Crystal record: Lu4NiCd (F-43m)

The starting structure is Materials Project mp-1210662.

Method
VASP relaxed the atoms and the lattice in PBE, with PBE PAW potentials (Ni_pv, Cd, Lu_3), a 520 eV cutoff, Gaussian smearing of 0.1 eV and 4×4×4 k-points along the computed cell's own vectors. The spins are collinear and spin–orbit coupling is left out, so no moment has an orbital part. An atom's moment is the part within a sphere round it, so the atoms' moments needn't add up to the cell's.

Computing times, on virtual CPUs of a shared server
Method | k-points | Work | Runs | Total CPU time
PBE (VASP) | 4×4×4 | 1 cell of 24 atoms, relaxed | 4 | 5.7 h
A total includes any relaxation, mostly from another method's geometry, and further runs for band edges, spin states, other properties or references, whose cells and meshes can differ.

The PBE formation energy is against the pure elements, each relaxed by the same method, and has no fitted corrections. In a test on known compounds, such values lay typically 0.05 eV per atom from measured enthalpies, and over 0.18 in one case of ten. It doesn't show whether the crystal is stable against other compounds.

Results
Property | Method and value
Net spin moment of the 24-atom cell | PBE gives 0.00 μB
Formation energy | PBE gives −0.326 eV/atom
Volume | PBE gives 23.96 Å³ per atom

In PBE the state given has no atom with a moment of 0.1 μB or more, and no gap or one of under 0.1 eV. Its spins started with sizes of 1.5 μB on Ni. The crystal was first relaxed from a start with parallel spins, and two other patterns of signs were then tried at that geometry. Both ended with much the same moments as the first. An order that wasn't tried may lie lower. The relaxation kept the symmetry of the atoms and their starting spins. Any distortions of under 0.02 Å were then averaged out.

Structure
The crystal is cubic (F-43m). Its 24-atom cell in POSCAR format:
Lu4NiCd
1.0
0 6.6004 6.6004
6.6004 0 6.6004
6.6004 6.6004 0
Ni Cd Lu
4 4 16
Direct
0.1077 0.677 0.1077
0.1077 0.1077 0.1077
0.677 0.1077 0.1077
0.1077 0.1077 0.677
0.6685 0.9944 0.6685
0.6685 0.6685 0.6685
0.9944 0.6685 0.6685
0.6685 0.6685 0.9944
0.9018 0.2945 0.9018
0.9018 0.9018 0.9018
0.2945 0.9018 0.9018
0.9018 0.9018 0.2945
0.0618 0.4382 0.4382
0.4382 0.0618 0.0618
0.4382 0.4382 0.0618
0.0618 0.0618 0.4382
0.0618 0.4382 0.0618
0.4382 0.0618 0.4382
0.6865 0.3135 0.3135
0.3135 0.6865 0.6865
0.3135 0.3135 0.6865
0.6865 0.6865 0.3135
0.6865 0.3135 0.6865
0.3135 0.6865 0.3135

Spin moments in μB, in the same order of atoms:
PBE: 0.00 0.00 0.00 0.00 0.00 0.00 0.00 0.00 0.00 0.00 0.00 0.00 0.00 0.00 0.00 0.00 0.00 0.00 0.00 0.00 0.00 0.00 0.00 0.00

Experiment
The measured lattice constant a is 13.219 Å (Schappacher et al., 2008), while PBE gives 13.201 Å.